Relaxed structures: InBr

In InBr, one In atom in 12 was replaced by Zn, Cd or Pb. All runs used one cell of 24 atoms, in which the atoms and the lattice relaxed.

Zn substituting for In in InBr (Cmcm), 1 in 12, spin-polarized, relaxed in PBEsol (VASP):
{"group": "Amm2", "cell": {"a": 8.633, "b": 13.624, "c": 11.883}, "sites": [["Br", "2a", 0, 0, 0.5054], ["Br", "2b", 0.5, 0, 0.4918], ["Br", "4c", 0.2481, 0, 0.1749], ["Br", "4d", 0, 0.1701, 0.9856], ["Br", "4e", 0.5, 0.1678, 0.9774], ["Br", "8f", 0.2463, 0.1676, 0.6912], ["In", "2b", 0.5, 0, 0.743], ["In", "4c", 0.2131, 0, 0.91], ["In", "4d", 0, 0.1626, 0.236], ["In", "4e", 0.5, 0.1638, 0.2238], ["In", "8f", 0.2563, 0.1674, 0.44], ["Zn", "2a", 0, 0, 0.7197]]}

Cd substituting for In in InBr (Cmcm), 1 in 12, spin-polarized, relaxed in PBEsol (VASP):
{"group": "Amm2", "cell": {"a": 8.666, "b": 13.63, "c": 12.0}, "sites": [["Br", "2a", 0, 0, 0.4889], ["Br", "2b", 0.5, 0, 0.4877], ["Br", "4c", 0.2475, 0, 0.1797], ["Br", "4d", 0, 0.1709, 0.9875], ["Br", "4e", 0.5, 0.1645, 0.9774], ["Br", "8f", 0.2488, 0.1666, 0.6879], ["Cd", "2a", 0, 0, 0.7248], ["In", "2b", 0.5, 0, 0.7376], ["In", "4c", 0.2266, 0, 0.9248], ["In", "4d", 0, 0.165, 0.2347], ["In", "4e", 0.5, 0.1666, 0.224], ["In", "8f", 0.2549, 0.1667, 0.4383]]}

Pb substituting for In in InBr (Cmcm), 1 in 12, relaxed in PBEsol (VASP):
{"group": "Amm2", "cell": {"a": 8.82, "b": 13.687, "c": 12.011}, "sites": [["Br", "2a", 0, 0, 0.4801], ["Br", "2b", 0.5, 0, 0.4772], ["Br", "4c", 0.2559, 0, 0.187], ["Br", "4d", 0, 0.1649, 0.9766], ["Br", "4e", 0.5, 0.1674, 0.9814], ["Br", "8f", 0.2392, 0.161, 0.6887], ["In", "2b", 0.5, 0, 0.7268], ["In", "4c", 0.2595, 0, 0.9406], ["In", "4d", 0, 0.165, 0.2273], ["In", "4e", 0.5, 0.167, 0.2316], ["In", "8f", 0.2477, 0.1674, 0.4351], ["Pb", "2a", 0, 0, 0.7315]]}
